Relaxed structures: In2PBi

In In2PBi, one Bi atom in 8 was replaced by As, Sn or Sb. All runs used one cell of 32 atoms, in which the atoms and the lattice relaxed.

In2PBi (I-42d), relaxed in PBEsol:
{"group": "I-42d", "cell": {"a": 6.391, "c": 12.152}, "sites": [["Bi", "4a", 0, 0, 0], ["In", "8d", 0.2072, 0.25, 0.625], ["P", "4b", 0, 0, 0.5]]}

In2PBi (I-42d), relaxed in r2SCAN+D3(BJ)-ATM:
{"group": "I-42d", "cell": {"a": 6.38, "c": 12.242}, "sites": [["Bi", "4a", 0, 0, 0], ["In", "8d", 0.2078, 0.25, 0.625], ["P", "4b", 0, 0, 0.5]]}

As substituting for Bi in In2PBi (I-42d), 1 in 8, relaxed in r2SCAN:
{"group": "I-4", "cell": {"a": 8.994, "c": 24.502}, "sites": [["As", "2b", 0, 0, 0.5], ["Bi", "2a", 0, 0, 0], ["Bi", "2c", 0, 0.5, 0.25], ["Bi", "2d", 0, 0.5, 0.75], ["Bi", "8g", 0.2483, 0.2487, 0.3759], ["In", "8g", 0.0175, 0.2561, 0.5581], ["In", "8g", 0.0205, 0.7732, 0.3116], ["In", "8g", 0.0217, 0.2726, 0.0626], ["In", "8g", 0.0236, 0.7673, 0.8149], ["P", "4e", 0, 0, 0.247], ["P", "4f", 0, 0.5, 0.5004], ["P", "8g", 0.2449, 0.245, 0.6231]]}

As substituting for Bi in In2PBi (I-42d), 1 in 8, relaxed in PBEsol:
{"group": "I-4", "cell": {"a": 8.973, "c": 24.228}, "sites": [["As", "2b", 0, 0, 0.5], ["Bi", "2a", 0, 0, 0], ["Bi", "2c", 0, 0.5, 0.25], ["Bi", "2d", 0, 0.5, 0.75], ["Bi", "8g", 0.2485, 0.249, 0.3757], ["In", "8g", 0.0174, 0.2563, 0.558], ["In", "8g", 0.0208, 0.7736, 0.3115], ["In", "8g", 0.0221, 0.273, 0.0626], ["In", "8g", 0.0243, 0.7675, 0.815], ["P", "4e", 0, 0, 0.2468], ["P", "4f", 0, 0.5, 0.5005], ["P", "8g", 0.2447, 0.2447, 0.623]]}

As substituting for Bi in In2PBi (I-42d), 1 in 8, relaxed in r2SCAN+D3(BJ)-ATM:
{"group": "I-4", "cell": {"a": 8.959, "c": 24.385}, "sites": [["As", "2b", 0, 0, 0.5], ["Bi", "2a", 0, 0, 0], ["Bi", "2c", 0, 0.5, 0.25], ["Bi", "2d", 0, 0.5, 0.75], ["Bi", "8g", 0.2482, 0.2487, 0.3758], ["In", "8g", 0.0174, 0.2561, 0.558], ["In", "8g", 0.0206, 0.7734, 0.3115], ["In", "8g", 0.0217, 0.2727, 0.0627], ["In", "8g", 0.0237, 0.7672, 0.815], ["P", "4e", 0, 0, 0.2469], ["P", "4f", 0, 0.5, 0.5004], ["P", "8g", 0.2448, 0.2448, 0.6231]]}

Sn substituting for Bi in In2PBi (I-42d), 1 in 8, spin-polarized, relaxed in r2SCAN:
{"group": "I-4", "cell": {"a": 8.999, "c": 24.821}, "sites": [["Bi", "2a", 0, 0, 0], ["Bi", "2c", 0, 0.5, 0.25], ["Bi", "2d", 0, 0.5, 0.75], ["Bi", "8g", 0.2484, 0.2514, 0.8758], ["In", "8g", 0.0199, 0.7703, 0.3132], ["In", "8g", 0.0211, 0.7719, 0.8122], ["In", "8g", 0.0215, 0.2719, 0.0625], ["In", "8g", 0.0229, 0.2637, 0.5604], ["P", "4e", 0, 0, 0.2507], ["P", "4f", 0, 0.5, 0.5003], ["P", "8g", 0.2493, 0.2506, 0.625], ["Sn", "2b", 0, 0, 0.5]]}

Sn substituting for Bi in In2PBi (I-42d), 1 in 8, spin-polarized, relaxed in PBEsol:
{"group": "I-4", "cell": {"a": 8.974, "c": 24.547}, "sites": [["Bi", "2a", 0, 0, 0], ["Bi", "2c", 0, 0.5, 0.25], ["Bi", "2d", 0, 0.5, 0.75], ["Bi", "8g", 0.248, 0.2514, 0.876], ["In", "8g", 0.0199, 0.7705, 0.3134], ["In", "8g", 0.0214, 0.7723, 0.8122], ["In", "8g", 0.0219, 0.2723, 0.0625], ["In", "8g", 0.0233, 0.264, 0.5602], ["P", "4e", 0, 0, 0.2509], ["P", "4f", 0, 0.5, 0.5004], ["P", "8g", 0.2492, 0.2506, 0.625], ["Sn", "2b", 0, 0, 0.5]]}

Sn substituting for Bi in In2PBi (I-42d), 1 in 8, spin-polarized, relaxed in r2SCAN+D3(BJ)-ATM:
{"group": "I-4", "cell": {"a": 8.962, "c": 24.606}, "sites": [["Bi", "2a", 0, 0, 0], ["Bi", "2c", 0, 0.5, 0.25], ["Bi", "2d", 0, 0.5, 0.75], ["Bi", "8g", 0.2473, 0.7484, 0.6238], ["In", "8g", 0.0196, 0.7702, 0.3133], ["In", "8g", 0.0204, 0.772, 0.8123], ["In", "8g", 0.021, 0.2721, 0.0627], ["In", "8g", 0.0245, 0.2631, 0.5598], ["P", "4e", 0, 0, 0.2508], ["P", "4f", 0, 0.5, 0.5004], ["P", "8g", 0.2491, 0.7498, 0.8749], ["Sn", "2b", 0, 0, 0.5]]}

Sb substituting for Bi in In2PBi (I-42d), 1 in 8, relaxed in r2SCAN:
{"group": "I-4", "cell": {"a": 9.036, "c": 24.592}, "sites": [["Bi", "2a", 0, 0, 0], ["Bi", "2c", 0, 0.5, 0.25], ["Bi", "2d", 0, 0.5, 0.75], ["Bi", "8g", 0.2498, 0.2499, 0.3751], ["In", "8g", 0.0196, 0.2669, 0.5614], ["In", "8g", 0.0209, 0.7717, 0.3122], ["In", "8g", 0.0212, 0.2716, 0.0625], ["In", "8g", 0.0222, 0.77, 0.8132], ["P", "4e", 0, 0, 0.2491], ["P", "4f", 0, 0.5, 0.5002], ["P", "8g", 0.2485, 0.7515, 0.3756], ["Sb", "2b", 0, 0, 0.5]]}

Sb substituting for Bi in In2PBi (I-42d), 1 in 8, relaxed in PBEsol:
{"group": "I-4", "cell": {"a": 9.014, "c": 24.309}, "sites": [["Bi", "2a", 0, 0, 0], ["Bi", "2c", 0, 0.5, 0.25], ["Bi", "2d", 0, 0.5, 0.75], ["Bi", "8g", 0.25, 0.25, 0.375], ["In", "8g", 0.0197, 0.2671, 0.5613], ["In", "8g", 0.0212, 0.772, 0.3122], ["In", "8g", 0.0214, 0.2719, 0.0625], ["In", "8g", 0.0228, 0.7703, 0.8132], ["P", "4e", 0, 0, 0.2491], ["P", "4f", 0, 0.5, 0.5002], ["P", "8g", 0.2483, 0.7516, 0.3757], ["Sb", "2b", 0, 0, 0.5]]}

Sb substituting for Bi in In2PBi (I-42d), 1 in 8, relaxed in r2SCAN+D3(BJ)-ATM:
{"group": "I-4", "cell": {"a": 9.0, "c": 24.474}, "sites": [["Bi", "2a", 0, 0, 0], ["Bi", "2c", 0, 0.5, 0.25], ["Bi", "2d", 0, 0.5, 0.75], ["Bi", "8g", 0.2499, 0.2499, 0.3751], ["In", "8g", 0.0196, 0.267, 0.5613], ["In", "8g", 0.0209, 0.7717, 0.3122], ["In", "8g", 0.0212, 0.2716, 0.0625], ["In", "8g", 0.0223, 0.77, 0.8132], ["P", "4e", 0, 0, 0.2491], ["P", "4f", 0, 0.5, 0.5002], ["P", "8g", 0.2484, 0.7516, 0.3756], ["Sb", "2b", 0, 0, 0.5]]}
